Relaxed structures: Ga5Al2P3Sb4

In Ga5Al2P3Sb4, one Ga atom in 15 (site 3 of 5) was replaced by Zn or Ge. All runs used one cell of 42 atoms, in which the atoms and the lattice relaxed.

Ga5Al2P3Sb4 (started in Cm), relaxed in r2SCAN+D3(BJ)-ATM:
{"group": "R3m", "cell": {"a": 4.125, "c": 70.811}, "sites": [["Al", "3a", 0, 0, 0.8619], ["Al", "3a", 0, 0, 0.9989], ["Ga", "3a", 0, 0, 0.144], ["Ga", "3a", 0, 0, 0.2894], ["Ga", "3a", 0, 0, 0.4264], ["Ga", "3a", 0, 0, 0.5716], ["Ga", "3a", 0, 0, 0.7086], ["P", "3a", 0, 0, 0.0323], ["P", "3a", 0, 0, 0.3228], ["P", "3a", 0, 0, 0.8952], ["Sb", "3a", 0, 0, 0.1809], ["Sb", "3a", 0, 0, 0.4634], ["Sb", "3a", 0, 0, 0.6089], ["Sb", "3a", 0, 0, 0.7459]]}

Ga5Al2P3Sb4 (Cm), relaxed in HSEsol:
{"group": "Cm", "cell": {"a": 7.117, "b": 4.106, "c": 23.624, "beta": 95.76}, "sites": [["Al", "2a", 0.0011, 0, 0.0034], ["Al", "2a", 0.1385, 0, 0.4152], ["Ga", "2a", 0.0734, 0.5, 0.7206], ["Ga", "2a", 0.2106, 0.5, 0.132], ["Ga", "2a", 0.2909, 0, 0.8731], ["Ga", "2a", 0.3561, 0.5, 0.5688], ["Ga", "2a", 0.4283, 0, 0.285], ["P", "2a", 0.105, 0, 0.3148], ["P", "2a", 0.1773, 0.5, 0.0319], ["P", "2a", 0.4676, 0.5, 0.903], ["Sb", "2a", 0.0366, 0.5, 0.6096], ["Sb", "2a", 0.2539, 0, 0.7616], ["Sb", "2a", 0.3196, 0.5, 0.4577], ["Sb", "2a", 0.3913, 0, 0.1734]]}

Zn substituting for Ga (site 3 of 5) in Ga5Al2P3Sb4 (Cm), 1 in 15, relaxed in r2SCAN:
42
Lattice="-6.186 3.5715 0.0001 -0.0003 7.1424 0.0001 2.0623 -1.1907 -23.7789" pbc="T T T"
P -4.123 2.381 -21.489
P 0.001 2.38 -21.489
P -2.062 5.952 -21.493
Ga -2.061 3.572 -20.783
Ga -4.123 7.142 -20.783
Ga -0.001 7.141 -20.783
Sb -2.062 3.581 -18.134
Sb -4.116 7.138 -18.134
Sb -0.009 7.138 -18.134
Ga -2.062 1.204 -17.129
Ga -4.136 4.755 -17.129
Ga 0.012 4.755 -17.128
Sb -4.083 4.785 -14.512
Sb -0.041 4.785 -14.511
Sb -2.062 8.285 -14.512
Ga -4.123 2.381 -13.53
Ga 0.001 2.38 -13.53
Zn -2.062 5.952 -13.438
Sb -4.124 2.381 -10.895
Sb 0 2.381 -10.895
Sb -2.062 5.952 -10.874
Al -2.062 3.581 -9.843
Al -4.116 7.138 -9.843
Al -0.008 7.137 -9.843
P 0.006 0.004 -7.474
P -2.063 3.564 -7.474
P -4.131 7.147 -7.474
Ga -4.123 4.763 -6.769
Ga -0.003 4.763 -6.769
Ga -2.063 8.331 -6.769
Sb -4.122 4.763 -4.122
Sb -0.002 4.763 -4.122
Sb -2.063 8.331 -4.122
Ga -4.124 2.381 -3.132
Ga 0 2.381 -3.132
Ga -2.062 5.952 -3.127
P -4.124 2.381 -0.763
P 0 2.381 -0.763
P -2.062 5.952 -0.759
Al 0 0 -0.082
Al -2.062 3.571 -0.082
Al -4.125 7.143 -0.085

Zn substituting for Ga (site 3 of 5) in Ga5Al2P3Sb4 (Cm), 1 in 15, relaxed in PBEsol:
42
Lattice="-6.1652 3.5595 0.0004 -0.0004 7.1183 0.0002 2.0562 -1.1871 -23.7167" pbc="T T T"
P -4.108 2.372 -21.425
P 0.002 2.371 -21.425
P -2.054 5.931 -21.428
Ga -2.053 3.559 -20.74
Ga -4.108 7.117 -20.74
Ga 0.001 7.117 -20.74
Sb -2.055 3.57 -18.096
Sb -4.101 7.113 -18.096
Sb -0.009 7.113 -18.096
Ga -2.055 1.201 -17.085
Ga -4.122 4.738 -17.085
Ga 0.012 4.738 -17.085
Sb -4.06 4.773 -14.476
Sb -0.048 4.773 -14.476
Sb -2.054 8.247 -14.476
Ga -4.108 2.372 -13.502
Ga 0.001 2.372 -13.502
Zn -2.054 5.931 -13.396
Sb -4.109 2.373 -10.873
Sb 0 2.372 -10.874
Sb -2.055 5.932 -10.848
Al -2.055 3.566 -9.809
Al -4.104 7.115 -9.809
Al -0.006 7.114 -9.809
P 0.006 0.004 -7.444
P -2.056 3.552 -7.444
P -4.118 7.123 -7.444
Ga -4.108 4.748 -6.763
Ga -0.003 4.747 -6.763
Ga -2.056 8.302 -6.763
Sb -4.108 4.747 -4.118
Sb -0.002 4.747 -4.118
Sb -2.056 8.302 -4.118
Ga -4.11 2.373 -3.112
Ga 0 2.373 -3.112
Ga -2.055 5.932 -3.106
P -4.11 2.373 -0.751
P 0 2.373 -0.751
P -2.055 5.932 -0.746
Al 0.001 0 -0.077
Al -2.055 3.559 -0.077
Al -4.111 7.119 -0.078

Zn substituting for Ga (site 3 of 5) in Ga5Al2P3Sb4 (Cm), 1 in 15, relaxed in HSE06:
42
Lattice="-6.1882 3.5728 0 -0.0002 7.1453 0 2.0627 -1.1909 -23.8143" pbc="T T T"
P -4.125 2.382 -21.526
P 0 2.381 -21.526
P -2.063 5.955 -21.53
Ga -2.063 3.574 -20.822
Ga -4.125 7.145 -20.822
Ga -0.001 7.145 -20.822
Sb -2.063 3.582 -18.168
Sb -4.118 7.141 -18.169
Sb -0.008 7.141 -18.168
Ga -2.063 1.204 -17.162
Ga -4.137 4.757 -17.162
Ga 0.011 4.757 -17.162
Sb -4.087 4.786 -14.541
Sb -0.039 4.786 -14.541
Sb -2.063 8.292 -14.541
Ga -4.125 2.382 -13.539
Ga 0 2.382 -13.539
Zn -2.063 5.954 -13.433
Sb -4.126 2.382 -10.901
Sb 0 2.382 -10.901
Sb -2.063 5.954 -10.862
Al -2.063 3.579 -9.852
Al -4.12 7.142 -9.853
Al -0.005 7.142 -9.852
P 0.007 0.004 -7.483
P -2.063 3.564 -7.483
P -4.133 7.15 -7.483
Ga -4.123 4.765 -6.78
Ga -0.002 4.765 -6.78
Ga -2.063 8.333 -6.78
Sb -4.123 4.765 -4.129
Sb -0.002 4.765 -4.129
Sb -2.063 8.334 -4.129
Ga -4.125 2.382 -3.138
Ga 0 2.382 -3.138
Ga -2.063 5.954 -3.131
P -4.125 2.382 -0.764
P 0 2.382 -0.764
P -2.063 5.954 -0.759
Al 0.001 0 -0.085
Al -2.063 3.572 -0.085
Al -4.126 7.146 -0.087

Ge substituting for Ga (site 3 of 5) in Ga5Al2P3Sb4 (Cm), 1 in 15, spin-polarized, relaxed in r2SCAN:
42
Lattice="-6.2197 3.5909 0.0025 -0.0029 7.1769 0.0012 2.0804 -1.2011 -23.772" pbc="T T T"
P -4.139 2.39 -21.481
P 0.006 2.388 -21.482
P -2.069 5.978 -21.484
Ga -2.066 3.586 -20.814
Ga -4.139 7.173 -20.813
Ga 0.004 7.171 -20.814
Sb 0.011 -0.002 -18.143
Sb -2.067 3.581 -18.142
Sb -4.145 7.176 -18.141
Ga -4.133 4.785 -17.176
Ga 0.001 4.783 -17.177
Ga -2.068 8.362 -17.176
Sb -2.07 1.221 -14.527
Sb -4.166 4.772 -14.525
Sb 0.024 4.77 -14.526
Ga -4.142 2.392 -13.469
Ga 0.003 2.389 -13.47
Ge -2.071 5.979 -13.487
Sb -4.147 2.394 -10.842
Sb -0.002 2.392 -10.843
Sb -2.077 5.982 -10.777
Al 0.014 0.008 -9.808
Al -2.074 3.573 -9.807
Al -4.162 7.187 -9.805
P 0.004 0 -7.454
P -2.072 3.586 -7.452
P -4.149 7.179 -7.45
Ga -4.142 4.786 -6.764
Ga -0.002 4.784 -6.765
Ga -2.073 8.37 -6.764
Sb -4.146 4.789 -4.113
Sb -0.006 4.787 -4.114
Sb -2.078 8.371 -4.113
Ga -4.146 2.394 -3.134
Ga -0.001 2.392 -3.136
Ga -2.075 5.982 -3.125
P -4.145 2.394 -0.761
P 0 2.391 -0.762
P -2.073 5.98 -0.753
Al 0.002 -0.001 -0.088
Al -2.072 3.588 -0.086
Al -4.148 7.178 -0.088

Ge substituting for Ga (site 3 of 5) in Ga5Al2P3Sb4 (Cm), 1 in 15, spin-polarized, relaxed in PBEsol:
42
Lattice="-6.1975 3.5781 0.0021 -0.0017 7.1533 0.001 2.0718 -1.1961 -23.6994" pbc="T T T"
P -4.127 2.383 -21.413
P 0.004 2.382 -21.414
P -2.064 5.96 -21.416
Ga -2.061 3.575 -20.76
Ga 0.002 7.149 -20.76
Ga -4.127 7.151 -20.759
Sb 0.008 0 -18.097
Sb -2.062 3.57 -18.096
Sb -4.135 7.155 -18.095
Ga -4.121 4.771 -17.128
Ga -0.004 4.771 -17.126
Ga -2.063 8.336 -17.128
Sb -2.06 1.22 -14.488
Sb -4.153 4.751 -14.487
Sb 0.027 4.753 -14.485
Ge -2.064 5.96 -13.452
Ga -4.125 2.382 -13.422
Ga 0.005 2.38 -13.423
Sb -4.13 2.385 -10.806
Sb 0 2.383 -10.807
Sb -2.066 5.961 -10.761
Al 0.014 0.005 -9.771
Al -2.064 3.563 -9.77
Al -4.144 7.16 -9.769
P 0.004 -0.002 -7.419
P -2.062 3.575 -7.418
P -4.13 7.153 -7.416
Ga -4.126 4.768 -6.745
Ga 0.001 4.768 -6.746
Ga -2.063 8.342 -6.745
Sb -4.131 4.773 -4.101
Sb -0.006 4.772 -4.102
Sb -2.07 8.344 -4.101
Ga -4.132 2.386 -3.12
Ga -0.002 2.385 -3.121
Ga -2.068 5.962 -3.11
P -4.129 2.385 -0.753
P 0.001 2.383 -0.754
P -2.064 5.96 -0.744
Al 0.003 -0.001 -0.09
Al -2.064 3.575 -0.089
Al -4.132 7.154 -0.091

Ge substituting for Ga (site 3 of 5) in Ga5Al2P3Sb4 (Cm), 1 in 15, spin-polarized, relaxed in r2SCAN+D3(BJ)-ATM:
42
Lattice="-6.194 3.5761 0.0028 -0.0031 7.1468 0.0014 2.0726 -1.1966 -23.6786" pbc="T T T"
P -4.121 2.379 -21.394
P 0.007 2.377 -21.396
P -2.06 5.953 -21.398
Ga -2.056 3.57 -20.734
Ga -4.121 7.142 -20.733
Ga 0.005 7.14 -20.734
Sb 0.013 -0.002 -18.075
Sb -2.057 3.564 -18.073
Sb -4.127 7.146 -18.073
Ga -4.114 4.765 -17.108
Ga 0.001 4.763 -17.11
Ga -2.058 8.325 -17.108
Sb -2.061 1.215 -14.472
Sb 0.024 4.749 -14.471
Sb -4.148 4.751 -14.47
Ga -4.124 2.381 -13.416
Ga 0.004 2.379 -13.417
Ge -2.061 5.953 -13.434
Sb -4.13 2.385 -10.801
Sb -0.002 2.383 -10.803
Sb -2.069 5.958 -10.736
Al 0.014 0.008 -9.768
Al -2.066 3.558 -9.767
Al -4.146 7.157 -9.764
P 0.004 0 -7.421
P -2.064 3.571 -7.42
P -4.133 7.149 -7.417
Ga -4.125 4.766 -6.738
Ga -0.002 4.765 -6.739
Ga -2.065 8.335 -6.738
Sb -4.129 4.769 -4.098
Sb -0.007 4.767 -4.099
Sb -2.069 8.336 -4.098
Ga -4.129 2.384 -3.12
Ga -0.001 2.382 -3.122
Ga -2.067 5.957 -3.11
P -4.127 2.383 -0.755
P 0 2.381 -0.756
P -2.064 5.955 -0.747
Al 0.003 -0.001 -0.088
Al -2.063 3.572 -0.086
Al -4.13 7.148 -0.088
